Gd2Pt2Ge (Fdd2)

The starting structure is that of Ca2Pd2Ge (Fdd2), with Ca replaced by Gd, and Pd replaced by Pt.

Method
VASP relaxed the atoms and the lattice in PBE+U, with PBE PAW potentials (Ge_d, Gd, Pt), a 520 eV cutoff, Gaussian smearing of 0.1 eV, U = 6 eV on Gd f and 6×6×6 k-points along the computed cell's own vectors. The spins are collinear and spin–orbit coupling is left out, so no moment has an orbital part. An atom's moment is the part within a sphere round it, so the atoms' moments needn't add up to the cell's. In a test, a search of spin orders like the one below ended with antiparallel spins for three in four known antiferromagnets, and with parallel ones for seven in eight ferromagnets.

Computing times, on virtual CPUs of a shared Intel Xeon server
Method | k-points | Work | Runs | Total CPU time
PBE+U (VASP) | 6×6×6 | 1 cell of 10 atoms, relaxed | 6 | 32 h
A total includes any relaxation, mostly from another method's geometry, and further runs for band edges, spin states, other properties or references, whose cells and meshes can differ.

The PBE+U formation energy is against the pure elements, each relaxed by the same method, and has no fitted corrections. In a test on known compounds, such values lay typically 0.05 eV per atom from measured enthalpies, and over 0.18 in one case of ten. It doesn't show whether the crystal is stable against other compounds.

Structure
The crystal is orthorhombic (Fdd2). Its 10-atom cell in POSCAR format:
Gd2Pt2Ge
1.0
0 0 5.5684
-4.9052 0 -2.7842
0 -7.8449 -2.7842
Ge Gd Pt
2 4 4
Direct
0.0815 0.5 0.5
0.3315 0 0
0.7334 0.6693 0.095
0.9691 0.3307 0.905
0.8141 0.8307 0.595
0.3885 0.1693 0.405
0.3097 0.6545 0.2499
0.4054 0.3455 0.7501
0.4052 0.8455 0.7499
0.8099 0.1545 0.2501

Spin moments in μB, in the same order of atoms:
PBE+U: 0.00 0.00 6.99 6.99 6.99 6.99 0.00 0.00 0.00 0.00

Results
Property | Method and value
Net spin moment of the 10-atom cell | PBE+U gives 29.85 μB
Formation energy | PBE+U gives −1.019 eV/atom
Volume | PBE+U gives 21.43 Å³ per atom

In PBE+U the state given has parallel spins, and no gap or one of under 0.1 eV. Its spins started with sizes of 7 μB on Gd. The crystal was first relaxed from a start with parallel spins, and two other patterns of signs were then tried at that geometry. The first state is the one given. The nearest other had antiparallel spins that cancel, and lay 11 meV per atom of Gd above it. An order that wasn't tried may lie lower. The relaxation kept the symmetry of the atoms and their starting spins. Any distortions of under 0.02 Å were then averaged out.